Ba3SeO6 (R-3)

The starting structure is a calculated one, made by putting other elements into a structure from the Materials Project or the Crystallography Open Database and relaxing it with the learned potential PET-OMat.

HSE06: hybrid DFT (VASP), gave the structure
r2SCAN: meta-GGA DFT (VASP), relaxed for itself
SevenNet-l3i5: machine-learned potential, relaxed for itself
SCAN+rVV10: meta-GGA DFT (VASP), relaxed for itself

Computing times, on virtual CPUs of a shared Intel Xeon server
Method | k-points | One run
HSE06 (VASP) | 3×3×3 | 6.6 min on 4 CPUs
r2SCAN (VASP) | 5×5×5 | 5.2 min on 1 CPU
SCAN+rVV10 (VASP) | 5×5×5 | 3.6 min on 2 CPUs
r2SCAN+rVV10 (VASP) | 5×5×5 | 5 min on 2 CPUs
DD-r2SCANH (VASP) | 3×3×3 | 2.7 min on 8 CPUs
HSE06+BSE (VASP) | 5×5×5 | 18 min on 16 CPUs
SevenNet-l3i5 | n/a | under 1 s on 1 CPU
One run is the wall time to compute the 10-atom cell from scratch, at fixed geometry with those k-points, plus any analysis of its bands, orbitals and charges, which differs between methods. One run of DD-r2SCANH (VASP) leaves out the run for its permittivity. Semilocal runs correct the energies, forces and stresses of HSE06 (VASP) for a coarse k-mesh, and a single run's time leaves them out. The time of a method with +BSE in its name includes its semilocal bands and screening, but not the run whose gap it borrows.

SCAN+rVV10 is the meta-GGA SCAN with nonlocal correlation for dispersion forces. SCAN+rVV10 typically makes a semiconductor's gap 0.8 eV too narrow. The HSE06 k-mesh is coarse, which can put its gap about 0.05 eV off.

The crystal is trigonal (R-3). Its primitive cell in fractional coordinates:
a, b, c = 5.994, 5.994, 5.994 Å; α, β, γ = 61.35°, 61.35°, 61.35°
O 0.2993 0.658 0.758
O 0.7007 0.342 0.242
O 0.758 0.2993 0.658
O 0.242 0.7007 0.342
O 0.658 0.758 0.2993
O 0.342 0.242 0.7007
Se 0.5 0.5 0.5
Ba 0 0 0
Ba 0.2539 0.2539 0.2539
Ba 0.7461 0.7461 0.7461

Band gap (eV): HSE06 gives 4.79, r2SCAN gives 3.40, SCAN+rVV10 gives 3.29
Formation energy (eV/atom): HSE06 gives −2.107, r2SCAN gives −2.279, SevenNet-l3i5 gives −1.998, SCAN+rVV10 gives −2.377
Volume per atom (Å³): HSE06 gives 15.69, r2SCAN gives 15.83, SevenNet-l3i5 gives 16.58, SCAN+rVV10 gives 15.67
Bulk modulus (GPa): SevenNet-l3i5 gives 91
Harmonic-mean electron mass (m_e): HSE06 gives 0.582, r2SCAN gives 0.610, SCAN+rVV10 gives 0.601
Shear modulus (GPa): SevenNet-l3i5 gives 21

Local-orbital WC in the program SIESTA disagrees on the band gap, giving 2.01 eV. Excitons were added by the Bethe-Salpeter equation (HSE06+BSE, in VASP), on r2SCAN bands moved rigidly to the gap of HSE06. In tests, such excitons' binding energies lay 10 to 90% above those of published calculations. The ions are held still. In a polar crystal their screening weakens the real binding, at times severalfold if it is well under 1 eV. The equation's k-mesh and limited bands can put its refractive index 5% off, or 10% near the absorption edge. HSE06's gap is often 1 to 3 eV too narrow in a wide-gap crystal, and about 1 eV in a thin film, which puts the excitons too low by as much, and an index up to 15% too high. In HSE06+BSE, the lowest direct exciton's binding energy is 1.11 eV and the mean refractive index at 589 nm is 2.02. The binding energy counts from the smallest direct gap, and that exciton is dark or weak.

At 0 K, PBEsol in the program VASP finds no imaginary vibration at the zone centre, though SevenNet-l3i5 finds a vibration that is very soft or unstable.